Li2Al2SiGe3O12 (P1)

Li2Al2SiGe3O12 was built from LiAlGe2O6 (C2/c; itself made from LiAlSi2O6 by substitution) by replacing 25% of the Ge by Si in an ordered pattern.

How was it computed?
PBE: plane-wave DFT (VASP), gave the structure
HSE06@PBE: hybrid DFT (GPAW), at the PBE geometry

Computing times, on virtual CPUs of a shared server
Method | k-points | One run
PBE (VASP) | 3×3×4 | not given
HSE06@PBE (GPAW) | 2×2×2 | 2.3 min on 4 CPUs
One run is the wall time to compute the 20-atom cell from scratch, at fixed geometry with those k-points, plus any analysis of its bands, orbitals and charges, which differs between methods.

Where are the atoms?
Triclinic, P1 (No. 1), with a = 5.436 Å, b = 6.524 Å, c = 6.582 Å, α = 81.1°, β = 74.7°, γ = 74.2°
Li (0.273, 0.269, 0.722), (0.771, 0.715, 0.272)
O (0.354, 0.194, 0.025), (0.133, 0.985, 0.817), (0.630, 0.819, 0.985), (0.859, 0.009, 0.184), (0.228, 0.630, 0.088), (0.254, 0.928, 0.363), (0.772, 0.358, 0.930), (0.698, 0.099, 0.645), (0.426, 0.332, 0.374), (0.083, 0.595, 0.680), (0.585, 0.675, 0.596), (0.943, 0.392, 0.318)
Al (0.245, 0.908, 0.090), (0.741, 0.092, 0.915)
Si (0.254, 0.385, 0.191)
Ge (0.247, 0.806, 0.614), (0.746, 0.613, 0.809), (0.757, 0.195, 0.380)

What does the calculation predict?
Property | PBE | HSE06@PBE
Band gap (eV) | 3.61 | 5.47
Formation energy (eV/atom) | −2.258 | n/a
Volume per atom (Å³) | 10.79 | n/a

In PBE the gap is indirect; the valence edge is mainly O p; the conduction edge is mainly O s, Ge s and O p.

What is known of its stability?
At 0 K, the machine-learned potential SevenNet-0 finds no imaginary vibration in a supercell of 40 atoms. Its PBE energy of mixing from LiAlGe2O6 and LiAlSi2O6 in the C2/c structure is +5 meV/atom.